Relaxed structures: Ca3Ag2Ga

In Ca3Ag2Ga, every Ga atom was replaced by Al, In or Sn. Each began in the structure of Ca3Ag2Ga, and the atoms and the lattice relaxed within its symmetry.

Ca3Ag2Ga (P4/mmm), relaxed in LDA (VASP):
{"group": "P4/mmm", "cell": {"a": 3.513, "c": 11.024}, "sites": [["Ag", "2h", 0.5, 0.5, 0.1679], ["Ca", "1a", 0, 0, 0], ["Ca", "2g", 0, 0, 0.3332], ["Ga", "1d", 0.5, 0.5, 0.5]]}

Ca3Ag2Ga (P4/mmm), relaxed in rMS-RPBEl (VASP):
{"group": "P4/mmm", "cell": {"a": 3.703, "c": 11.429}, "sites": [["Ag", "2h", 0.5, 0.5, 0.169], ["Ca", "1a", 0, 0, 0], ["Ca", "2g", 0, 0, 0.3339], ["Ga", "1d", 0.5, 0.5, 0.5]]}

Ca3Ag2Al (P4/mmm), unstable to distortion according to a learned potential, relaxed in PBEsol (our DFT code):
{"group": "P4/mmm", "cell": {"a": 3.593, "c": 11.327}, "sites": [["Ag", "2h", 0.5, 0.5, 0.1662], ["Al", "1d", 0.5, 0.5, 0.5], ["Ca", "1a", 0, 0, 0], ["Ca", "2g", 0, 0, 0.3277]]}

Ca3Ag2Al (P4/mmm), unstable to distortion according to a learned potential, relaxed in LDA (VASP):
{"group": "P4/mmm", "cell": {"a": 3.532, "c": 11.155}, "sites": [["Ag", "2h", 0.5, 0.5, 0.1657], ["Al", "1d", 0.5, 0.5, 0.5], ["Ca", "1a", 0, 0, 0], ["Ca", "2g", 0, 0, 0.326]]}

Ca3Ag2Al (P4/mmm), unstable to distortion according to a learned potential, relaxed in rMS-RPBEl (VASP):
{"group": "P4/mmm", "cell": {"a": 3.694, "c": 11.701}, "sites": [["Ag", "2h", 0.5, 0.5, 0.1649], ["Al", "1d", 0.5, 0.5, 0.5], ["Ca", "1a", 0, 0, 0], ["Ca", "2g", 0, 0, 0.328]]}

Ca3Ag2Al (P4/mmm), unstable to distortion according to a learned potential, relaxed in HSE06 (our DFT code):
{"group": "P4/mmm", "cell": {"a": 3.693, "c": 11.533}, "sites": [["Ag", "2h", 0.5, 0.5, 0.1677], ["Al", "1d", 0.5, 0.5, 0.5], ["Ca", "1a", 0, 0, 0], ["Ca", "2g", 0, 0, 0.3337]]}

Ca3Ag2Al (P4/mmm), unstable to distortion according to a learned potential, relaxed in HISS (our DFT code):
{"group": "P4/mmm", "cell": {"a": 3.704, "c": 11.559}, "sites": [["Ag", "2h", 0.5, 0.5, 0.1683], ["Al", "1d", 0.5, 0.5, 0.5], ["Ca", "1a", 0, 0, 0], ["Ca", "2g", 0, 0, 0.3343]]}

Ca3Ag2In (P4/mmm), relaxed in PBEsol (our DFT code):
{"group": "P4/mmm", "cell": {"a": 3.628, "c": 11.475}, "sites": [["Ag", "2h", 0.5, 0.5, 0.1611], ["Ca", "1a", 0, 0, 0], ["Ca", "2g", 0, 0, 0.32], ["In", "1d", 0.5, 0.5, 0.5]]}

Ca3Ag2In (P4/mmm), relaxed in LDA (VASP):
{"group": "P4/mmm", "cell": {"a": 3.559, "c": 11.306}, "sites": [["Ag", "2h", 0.5, 0.5, 0.161], ["Ca", "1a", 0, 0, 0], ["Ca", "2g", 0, 0, 0.3193], ["In", "1d", 0.5, 0.5, 0.5]]}

Ca3Ag2In (P4/mmm), relaxed in rMS-RPBEl (VASP):
{"group": "P4/mmm", "cell": {"a": 3.749, "c": 11.722}, "sites": [["Ag", "2h", 0.5, 0.5, 0.1628], ["Ca", "1a", 0, 0, 0], ["Ca", "2g", 0, 0, 0.3216], ["In", "1d", 0.5, 0.5, 0.5]]}

Ca3Ag2In (P4/mmm), relaxed in HSE06 (our DFT code):
{"group": "P4/mmm", "cell": {"a": 3.734, "c": 11.707}, "sites": [["Ag", "2h", 0.5, 0.5, 0.1625], ["Ca", "1a", 0, 0, 0], ["Ca", "2g", 0, 0, 0.3253], ["In", "1d", 0.5, 0.5, 0.5]]}

Ca3Ag2In (P4/mmm), relaxed in HISS (our DFT code):
{"group": "P4/mmm", "cell": {"a": 3.754, "c": 11.687}, "sites": [["Ag", "2h", 0.5, 0.5, 0.1636], ["Ca", "1a", 0, 0, 0], ["Ca", "2g", 0, 0, 0.3274], ["In", "1d", 0.5, 0.5, 0.5]]}

Ca3Ag2Sn (P4/mmm), relaxed in PBEsol (our DFT code):
{"group": "P4/mmm", "cell": {"a": 3.645, "c": 11.311}, "sites": [["Ag", "2h", 0.5, 0.5, 0.1611], ["Ca", "1a", 0, 0, 0], ["Ca", "2g", 0, 0, 0.3223], ["Sn", "1d", 0.5, 0.5, 0.5]]}

Ca3Ag2Sn (P4/mmm), relaxed in LDA (VASP):
{"group": "P4/mmm", "cell": {"a": 3.583, "c": 11.147}, "sites": [["Ag", "2h", 0.5, 0.5, 0.1604], ["Ca", "1a", 0, 0, 0], ["Ca", "2g", 0, 0, 0.3203], ["Sn", "1d", 0.5, 0.5, 0.5]]}

Ca3Ag2Sn (P4/mmm), relaxed in rMS-RPBEl (VASP):
{"group": "P4/mmm", "cell": {"a": 3.755, "c": 11.579}, "sites": [["Ag", "2h", 0.5, 0.5, 0.162], ["Ca", "1a", 0, 0, 0], ["Ca", "2g", 0, 0, 0.324], ["Sn", "1d", 0.5, 0.5, 0.5]]}

Ca3Ag2Sn (P4/mmm), relaxed in HSE06 (our DFT code):
{"group": "P4/mmm", "cell": {"a": 3.737, "c": 11.529}, "sites": [["Ag", "2h", 0.5, 0.5, 0.1614], ["Ca", "1a", 0, 0, 0], ["Ca", "2g", 0, 0, 0.3246], ["Sn", "1d", 0.5, 0.5, 0.5]]}

Ca3Ag2Sn (P4/mmm), relaxed in HISS (our DFT code):
{"group": "P4/mmm", "cell": {"a": 3.749, "c": 11.545}, "sites": [["Ag", "2h", 0.5, 0.5, 0.1614], ["Ca", "1a", 0, 0, 0], ["Ca", "2g", 0, 0, 0.3255], ["Sn", "1d", 0.5, 0.5, 0.5]]}

Ca3Ag2Sn (P4/mmm), held on the lattice of Ca3Ag2Ga, relaxed in r2SCAN (our DFT code):
{"group": "P4/mmm", "cell": {"a": 3.616, "c": 11.363}, "sites": [["Ag", "2h", 0.5, 0.5, 0.1607], ["Ca", "1a", 0, 0, 0], ["Ca", "2g", 0, 0, 0.3223], ["Sn", "1d", 0.5, 0.5, 0.5]]}

Ca3Ag2Sn (P4/mmm), held on the lattice of Ca3Ag2Ga, relaxed in PBEsol (our DFT code):
{"group": "P4/mmm", "cell": {"a": 3.578, "c": 11.214}, "sites": [["Ag", "2h", 0.5, 0.5, 0.161], ["Ca", "1a", 0, 0, 0], ["Ca", "2g", 0, 0, 0.3215], ["Sn", "1d", 0.5, 0.5, 0.5]]}

Ca3Ag2Sn (P4/mmm), held on the lattice of Ca3Ag2Ga, relaxed in LDA (VASP):
{"group": "P4/mmm", "cell": {"a": 3.513, "c": 11.025}, "sites": [["Ag", "2h", 0.5, 0.5, 0.1605], ["Ca", "1a", 0, 0, 0], ["Ca", "2g", 0, 0, 0.3199], ["Sn", "1d", 0.5, 0.5, 0.5]]}

Ca3Ag2Sn (P4/mmm), held on the lattice of Ca3Ag2Ga, relaxed in rMS-RPBEl (VASP):
{"group": "P4/mmm", "cell": {"a": 3.703, "c": 11.427}, "sites": [["Ag", "2h", 0.5, 0.5, 0.1622], ["Ca", "1a", 0, 0, 0], ["Ca", "2g", 0, 0, 0.3236], ["Sn", "1d", 0.5, 0.5, 0.5]]}

Ca3Ag2Sn (P4/mmm), held on the lattice of Ca3Ag2Ga, relaxed in HSE06 (our DFT code):
{"group": "P4/mmm", "cell": {"a": 3.679, "c": 11.468}, "sites": [["Ag", "2h", 0.5, 0.5, 0.1619], ["Ca", "1a", 0, 0, 0], ["Ca", "2g", 0, 0, 0.3243], ["Sn", "1d", 0.5, 0.5, 0.5]]}

Ca3Ag2Sn (P4/mmm), held on the lattice of Ca3Ag2Ga, relaxed in HISS (our DFT code):
{"group": "P4/mmm", "cell": {"a": 3.689, "c": 11.493}, "sites": [["Ag", "2h", 0.5, 0.5, 0.1621], ["Ca", "1a", 0, 0, 0], ["Ca", "2g", 0, 0, 0.3252], ["Sn", "1d", 0.5, 0.5, 0.5]]}
